Magnetic moments of CaFe2F8 (I422)

The starting structure is that of CaCu2F8 (I422), with Cu replaced by Fe.

Method
VASP relaxed the atoms and the lattice in PBE+U, with PBE PAW potentials (F, Ca_pv, Fe_pv), a 520 eV cutoff, Gaussian smearing of 0.05 eV, U = 5.3 eV on Fe d and 6×6×6 k-points along the computed cell's own vectors. r2SCAN was run once at that geometry, with no U, from the same starting spins. The spins are collinear and spin–orbit coupling is left out, so no moment has an orbital part. An atom's moment is the part within a sphere round it, so the atoms' moments needn't add up to the cell's. In a test, such moments on V to Ni lay typically 0.2 to 0.4 μB from measured ordered moments. In a test, a search of spin orders like the one below ended with antiparallel spins for three in four known antiferromagnets, and with parallel ones for seven in eight ferromagnets.

Computing times, on virtual CPUs of a shared Intel Xeon server
Method | k-points | Work | Runs | Total CPU time
PBE+U (VASP) | 6×6×6 | 1 cell of 11 atoms, relaxed | 7 | 1.7 h
r2SCAN (VASP) | 6×6×6 | 1 cell of 11 atoms, fixed geometry | 1 | 65 min
A total includes any relaxation, mostly from another method's geometry, and further runs for band edges, spin states, other properties or references, whose cells and meshes can differ.

A machine-learned potential finds that the relaxed structure, once disturbed, distorts and gains about 93 meV per atom or more. The PBE+U formation energy is against the pure elements, each relaxed by the same method but with no U on Fe. It includes the fitted corrections of Wang et al. (2021) that the Materials Project uses: −0.462 eV for each F and −2.256 eV for each Fe. In a test on known compounds, such values lay typically 0.05 eV per atom from measured enthalpies, and over 0.18 in one case of ten. It doesn't show whether the crystal is stable against other compounds.

Results
Net spin moment of the 11-atom cell: PBE+U gives 0.00 μB, r2SCAN gives 0.00 μB
Formation energy: PBE+U gives −2.919 eV/atom
Volume: PBE+U gives 13.55 Å³ per atom

In PBE+U the state given has antiparallel spins that cancel, and a gap at the computed k-points. Its spins started with sizes of 5 μB on Fe. The crystal was first relaxed from a start with parallel spins, and two other patterns of signs were then tried at that geometry. The lower lay 12 meV per atom of Fe below the first state, so it was relaxed in its turn and is the one given. The first had parallel spins, with a net moment of 10.00 μB for this cell. An order that wasn't tried may lie lower. The relaxation kept the symmetry of the atoms and their starting spins. Any distortions of under 0.02 Å were then averaged out.

Structure
The crystal is tetragonal (I422). Its 11-atom cell in POSCAR format:
CaFe2F8
1.0
-2.6097 2.6097 5.4708
2.6097 -2.6097 5.4708
2.6097 2.6097 -5.4708
F Ca Fe
8 1 2
Direct
0.6755 0.1604 0.1087
0.4332 0.9483 0.1087
0.8396 0.3245 0.8913
0.3245 0.4332 0.485
0.0517 0.5668 0.8913
0.5668 0.6755 0.515
0.1604 0.0517 0.485
0.9483 0.8396 0.515
0 0 0
0.75 0.25 0.5
0.25 0.75 0.5

Spin moments in μB, in the same order of atoms:
PBE+U: 0.08 0.08 0.08 −0.08 0.08 −0.08 −0.08 −0.08 0.00 4.41 −4.41
r2SCAN: 0.10 0.10 0.10 −0.10 0.10 −0.10 −0.10 −0.10 0.00 4.27 −4.27